Relaxed structures: BaMnGe

Films of BaMnGe with (100) faces were cut to different thicknesses. Each has the bulk's composition, and bare surfaces. The in-plane lattice was held at the bulk's, and all atoms relaxed.

BaMnGe (P4/nmm), spin-polarized, relaxed in LDA (GPAW) (doubtful: this method may have relaxed the cell to another structure than the given one):
{"group": "P4/nmm", "origin": 2, "cell": {"a": 3.945, "c": 10.002}, "sites": [["Ba", "2c", 0.25, 0.25, 0.6973], ["Ge", "2c", 0.25, 0.25, 0.1337], ["Mn", "2a", 0.25, 0.75, 0]]}

The (100) surface of BaMnGe (P4/nmm), 3.9 Å film, spin-polarized, relaxed in LDA (GPAW) (doubtful: this method may have relaxed the cell to another structure than the given one):
6
Lattice="3.9453 0 0 0 10.0021 0 0 0 14.9708" pbc="T T F"
Ge 1.973 9.027 6.025
Mn 0 0.085 6.68
Ba 1.973 2.645 6.907
Ba 0 7.357 8.064
Mn 1.973 9.917 8.291
Ge 0 0.976 8.946

The (100) surface of BaMnGe (P4/nmm), 5.9 Å film, spin-polarized, relaxed in LDA (GPAW) (doubtful: this method may have relaxed the cell to another structure than the given one):
9
Lattice="3.9453 0 0 0 10.0021 0 0 0 16.9416" pbc="T T F"
Ba 1.973 2.185 5.941
Ge 1.973 8.899 6.606
Mn 0 0.004 7.253
Mn 1.973 0.421 8.471
Ge 0 2.106 8.471
Ba 0 6.994 8.471
Mn 0 0.004 9.689
Ge 1.973 8.899 10.336
Ba 1.973 2.185 11

The (100) surface of BaMnGe (P4/nmm), 7.9 Å film, spin-polarized, relaxed in LDA (GPAW) (doubtful: this method may have relaxed the cell to another structure than the given one):
12
Lattice="3.9453 0 0 0 10.0021 0 0 0 18.9124" pbc="T T F"
Ba 1.973 2.208 6.318
Ge 1.973 8.932 6.806
Mn 0 9.942 7.483
Ba 0 6.661 7.995
Mn 1.973 0.275 8.884
Ge 0 1.87 8.86
Mn 0 9.727 10.028
Ge 1.973 8.132 10.053
Ba 1.973 3.341 10.917
Mn 1.973 0.06 11.429
Ge 0 1.07 12.107
Ba 0 7.794 12.595

The (100) surface of BaMnGe (P4/nmm), 9.9 Å film, spin-polarized, relaxed in LDA (GPAW) (doubtful: this method may have relaxed the cell to another structure than the given one):
15
Lattice="3.9453 0 0 0 10.0021 0 0 0 20.8832" pbc="T T F"
Ba 1.973 2.382 6.712
Ge 1.973 9.248 6.786
Mn 0 9.805 7.812
Ba 0 6.95 8.124
Mn 1.973 0.055 9.104
Ge 0 1.686 9.141
Ba 1.973 3.839 10.442
Ge 1.973 8.063 10.442
Mn 0 9.556 10.442
Ge 0 1.686 11.742
Mn 1.973 0.055 11.779
Ba 0 6.95 12.759
Mn 0 9.805 13.071
Ge 1.973 9.248 14.097
Ba 1.973 2.382 14.171
